Relaxed structures from a DFT study of Ge (Fd-3m) with N on 1.56% of the Ge sites (6.8×10²⁰ cm⁻³); periodic array of neutral dopants, at the undoped r2SCAN lattice

They can include metastable forms, forms that only their symmetry keeps from distorting, and reference structures, such as a clean host or a free molecule. Many lattices were held, and may come from another functional.

A doped cell (63 Ge and 1 N atoms), relaxed in r2SCAN on the undoped crystal's lattice:
64
Lattice="11.353 0 0 0 11.353 0 0 0 11.353" pbc="T T T"
Ge 0.65 0.722 0.65
Ge 6.446 0.697 0.65
Ge 9.237 3.488 0.65
Ge 9.212 9.284 0.65
Ge 3.555 3.547 0.708
Ge 0.708 6.394 0.708
Ge 6.387 6.378 0.708
Ge 3.54 9.226 0.708
Ge 4.997 2.125 2.099
Ge 10.646 2.131 2.129
Ge 7.809 4.937 2.099
Ge 2.129 4.967 2.129
Ge 4.967 7.805 2.129
Ge 10.64 7.835 2.099
Ge 2.099 10.647 2.099
Ge 7.803 10.641 2.129
Ge 3.548 0.71 3.548
Ge 9.224 0.71 3.548
Ge 6.387 3.547 3.54
Ge 3.548 6.386 3.548
Ge 9.224 6.386 3.548
Ge 0.708 9.226 3.54
Ge 0.708 3.547 3.555
Ge 6.387 9.226 3.555
Ge 2.099 2.125 4.997
Ge 7.803 2.131 4.966
Ge 10.64 4.937 4.997
Ge 4.967 4.967 4.967
Ge 2.129 7.805 4.967
Ge 7.809 7.835 4.997
Ge 4.997 10.647 4.997
Ge 10.646 10.641 4.966
Ge 0.65 0.697 6.446
Ge 6.446 0.722 6.446
Ge 3.54 3.547 6.387
Ge 9.212 3.488 6.446
Ge 0.708 6.378 6.387
Ge 6.387 6.394 6.387
Ge 3.555 9.226 6.387
Ge 9.237 9.284 6.446
Ge 4.966 2.131 7.803
Ge 2.099 4.937 7.809
Ge 7.803 4.968 7.803
Ge 4.997 7.835 7.809
Ge 10.646 7.804 7.803
Ge 2.129 10.641 7.803
Ge 10.464 1.949 7.985
Ge 7.985 10.823 7.985
Ge 3.548 0.71 9.224
N 9.224 0.71 9.224
Ge 0.65 3.488 9.237
Ge 6.446 3.488 9.212
Ge 3.548 6.386 9.224
Ge 9.224 6.386 9.224
Ge 0.65 9.284 9.212
Ge 6.446 9.284 9.237
Ge 7.985 1.949 10.464
Ge 10.464 10.823 10.464
Ge 2.129 2.131 10.646
Ge 4.997 4.937 10.64
Ge 10.646 4.968 10.646
Ge 2.099 7.835 10.64
Ge 7.803 7.804 10.646
Ge 4.966 10.641 10.646
